Relaxed structures: Ga7AlSb8

In Ga7AlSb8, one Ga atom in 14 (site 3 of 4) was replaced by Si, Zn or Ge. All runs used one cell of 32 atoms, in which the atoms and the lattice relaxed.

Ga7AlSb8 (Amm2), relaxed in r2SCAN:
{"group": "Amm2", "cell": {"a": 8.734, "b": 8.734, "c": 12.138}, "sites": [["Al", "2a", 0, 0, 0.9999], ["Ga", "2a", 0, 0, 0.4999], ["Ga", "2b", 0.5, 0, 0.0001], ["Ga", "2b", 0.5, 0, 0.5001], ["Ga", "8f", 0.2506, 0.2498, 0.25], ["Sb", "4c", 0.25, 0, 0.6251], ["Sb", "4c", 0.2511, 0, 0.1251], ["Sb", "4d", 0, 0.249, 0.3745], ["Sb", "4e", 0.5, 0.2498, 0.8753]]}

Ga7AlSb8 (Amm2), relaxed in PBEsol:
{"group": "Amm2", "cell": {"a": 8.72, "b": 8.725, "c": 12.047}, "sites": [["Al", "2a", 0, 0, 0.9998], ["Ga", "2a", 0, 0, 0.5], ["Ga", "2b", 0.5, 0, 0.5001], ["Ga", "2b", 0.5, 0, 0], ["Ga", "8f", 0.2506, 0.2498, 0.25], ["Sb", "4c", 0.25, 0, 0.6251], ["Sb", "4c", 0.2513, 0, 0.1252], ["Sb", "4d", 0, 0.2489, 0.3744], ["Sb", "4e", 0.5, 0.2497, 0.8754]]}

Si substituting for Ga (site 3 of 4) in Ga7AlSb8 (Amm2), 1 in 14, relaxed in r2SCAN:
32
Lattice="0 -8.7646 0 8.7705 0 0 0 0 12.1554" pbc="T T T"
Ga 0 -4.382 0
Ga 4.385 -4.382 0.051
Sb 2.184 -4.382 1.52
Sb 6.586 -4.382 1.52
Sb 2.22 0 1.506
Sb 6.551 0 1.506
Ga 2.216 -6.56 3.044
Ga 6.555 -6.56 3.044
Ga 2.216 -2.205 3.044
Ga 6.555 -2.205 3.044
Sb 0 -6.594 4.536
Sb 0 -2.17 4.536
Sb 4.385 -6.57 4.576
Sb 4.385 -2.194 4.576
Al 0 -4.382 6.073
Ga 4.385 -4.382 6.088
Ga 0 0 6.069
Ga 4.385 0 6.083
Sb 2.212 -4.382 7.614
Sb 6.559 -4.382 7.614
Sb 2.188 0 7.583
Sb 6.582 0 7.583
Ga 2.183 -6.593 9.113
Ga 6.587 -6.593 9.113
Ga 2.183 -2.172 9.113
Ga 6.587 -2.172 9.113
Sb 0 -6.557 10.63
Sb 0 -2.207 10.63
Sb 4.385 -6.587 10.652
Sb 4.385 -2.178 10.652
Al 0 0 12.11
Si 4.385 0 12.151

Si substituting for Ga (site 3 of 4) in Ga7AlSb8 (Amm2), 1 in 14, relaxed in PBEsol:
32
Lattice="0 -8.7509 0 8.755 0 0 0 0 12.0614" pbc="T T T"
Ga 0 -4.375 0.001
Ga 4.377 -4.375 0.05
Sb 2.18 -4.375 1.508
Sb 6.574 -4.375 1.508
Sb 2.218 0 1.496
Sb 6.537 0 1.496
Ga 2.214 -6.55 3.02
Ga 6.541 -6.55 3.02
Ga 2.214 -2.201 3.02
Ga 6.541 -2.201 3.02
Sb 0 -6.586 4.497
Sb 4.377 -6.559 4.543
Sb 0 -2.165 4.497
Sb 4.377 -2.192 4.543
Al 0 -4.375 6.026
Ga 4.377 -4.375 6.042
Ga 0 0 6.021
Ga 4.377 0 6.036
Sb 2.184 0 7.523
Sb 6.571 0 7.523
Sb 2.21 -4.375 7.557
Sb 6.545 -4.375 7.557
Ga 2.179 -6.583 9.043
Ga 6.576 -6.583 9.043
Ga 2.179 -2.168 9.043
Ga 6.576 -2.168 9.043
Sb 0 -6.545 10.548
Sb 0 -2.206 10.548
Sb 4.377 -6.576 10.569
Sb 4.377 -2.175 10.569
Al 0 0 12.017
Si 4.377 0 12.056

Zn substituting for Ga (site 3 of 4) in Ga7AlSb8 (Amm2), 1 in 14, relaxed in r2SCAN:
32
Lattice="0 -8.6958 0 8.7257 0 0 0 0 12.1573" pbc="T T T"
Al 0 0 0.04
Zn 4.363 0 0.019
Sb 2.188 -4.348 1.516
Sb 6.538 -4.348 1.516
Sb 2.218 0 1.495
Sb 6.508 0 1.495
Ga 2.174 -6.547 3.029
Ga 6.552 -6.547 3.029
Ga 2.174 -2.149 3.029
Ga 6.552 -2.149 3.029
Sb 4.363 -6.523 4.544
Sb 4.363 -2.173 4.544
Sb 0 -6.528 4.556
Sb 0 -2.168 4.556
Al 0 -4.348 6.077
Ga 4.363 -4.348 6.078
Ga 0 0 6.082
Ga 4.363 0 6.087
Sb 2.19 -4.348 7.591
Sb 6.536 -4.348 7.591
Sb 2.182 0 7.608
Sb 6.544 0 7.608
Ga 2.206 -6.508 9.135
Ga 6.52 -6.508 9.135
Ga 2.206 -2.188 9.135
Ga 6.52 -2.188 9.135
Sb 0 -6.522 10.631
Sb 0 -2.174 10.631
Sb 4.363 -6.554 10.655
Sb 4.363 -2.142 10.655
Ga 4.363 -4.348 12.13
Ga 0 -4.348 12.154

Zn substituting for Ga (site 3 of 4) in Ga7AlSb8 (Amm2), 1 in 14, relaxed in PBEsol:
32
Lattice="0 -8.6775 0 8.7042 0 0 0 0 12.0708" pbc="T T T"
Al 0 0 0.039
Zn 4.352 0 0.015
Sb 2.183 -4.339 1.506
Sb 6.521 -4.339 1.506
Sb 2.22 0 1.481
Sb 6.485 0 1.481
Ga 2.168 -6.533 3.005
Ga 6.536 -6.533 3.005
Ga 2.168 -2.145 3.005
Ga 6.536 -2.145 3.005
Sb 0 -6.516 4.523
Sb 4.352 -6.509 4.511
Sb 0 -2.162 4.523
Sb 4.352 -2.169 4.511
Al 0 -4.339 6.034
Ga 4.352 -4.339 6.033
Ga 0 0 6.041
Ga 4.352 0 6.043
Sb 2.187 -4.339 7.539
Sb 6.517 -4.339 7.539
Sb 2.177 0 7.556
Sb 6.527 0 7.556
Ga 2.202 -6.495 9.071
Ga 6.502 -6.495 9.071
Ga 2.202 -2.183 9.071
Ga 6.502 -2.183 9.071
Sb 0 -6.507 10.554
Sb 4.352 -6.546 10.587
Sb 0 -2.171 10.554
Sb 4.352 -2.131 10.587
Ga 4.352 -4.339 12.041
Ga 0 -4.339 12.069

Ge substituting for Ga (site 3 of 4) in Ga7AlSb8 (Amm2), 1 in 14, relaxed in r2SCAN:
32
Lattice="0 -8.8181 0 8.7449 0 0 0 0 12.1632" pbc="T T T"
Ga 4.372 -4.409 0.038
Sb 2.179 -4.409 1.529
Sb 6.566 -4.409 1.529
Sb 2.184 0 1.547
Sb 6.561 0 1.547
Ga 2.2 -6.599 3.048
Ga 6.545 -6.599 3.048
Ga 2.2 -2.219 3.048
Ga 6.545 -2.219 3.048
Sb 0 -6.635 4.558
Sb 4.372 -6.611 4.58
Sb 0 -2.183 4.558
Sb 4.372 -2.207 4.58
Al 0 -4.409 6.057
Ga 4.372 -4.409 6.084
Ga 0 0 6.083
Ga 4.372 0 6.082
Sb 2.194 -4.409 7.605
Sb 6.551 -4.409 7.605
Sb 2.188 0 7.604
Sb 6.557 0 7.604
Ga 2.177 -6.617 9.107
Ga 6.568 -6.617 9.107
Ga 2.177 -2.201 9.107
Ga 6.568 -2.201 9.107
Sb 0 -6.599 10.642
Sb 4.372 -6.563 10.632
Sb 4.372 -2.255 10.632
Sb 0 -2.219 10.642
Al 0 0 12.129
Ge 4.372 0 12.129
Ga 0 -4.409 12.16

Ge substituting for Ga (site 3 of 4) in Ga7AlSb8 (Amm2), 1 in 14, relaxed in PBEsol:
32
Lattice="0 -8.8049 0 8.7314 0 0 0 0 12.0662" pbc="T T T"
Ga 4.366 -4.402 0.041
Sb 2.173 -4.402 1.518
Sb 6.558 -4.402 1.518
Sb 2.183 0 1.537
Sb 6.548 0 1.537
Ga 2.198 -6.589 3.023
Ga 6.534 -6.589 3.023
Ga 2.198 -2.216 3.023
Ga 6.534 -2.216 3.023
Sb 0 -6.629 4.519
Sb 4.366 -6.6 4.546
Sb 0 -2.176 4.519
Sb 4.366 -2.204 4.546
Al 0 -4.402 6.004
Ga 4.366 -4.402 6.036
Ga 0 0 6.037
Ga 4.366 0 6.032
Sb 2.191 -4.402 7.546
Sb 6.54 -4.402 7.546
Sb 2.185 0 7.543
Sb 6.547 0 7.543
Ga 2.174 -6.608 9.033
Ga 6.558 -6.608 9.033
Ga 2.174 -2.197 9.033
Ga 6.558 -2.197 9.033
Sb 4.366 -6.551 10.546
Sb 4.366 -2.254 10.546
Sb 0 -6.587 10.556
Sb 0 -2.217 10.556
Al 0 0 12.034
Ge 4.366 0 12.028
Ga 0 -4.402 12.062
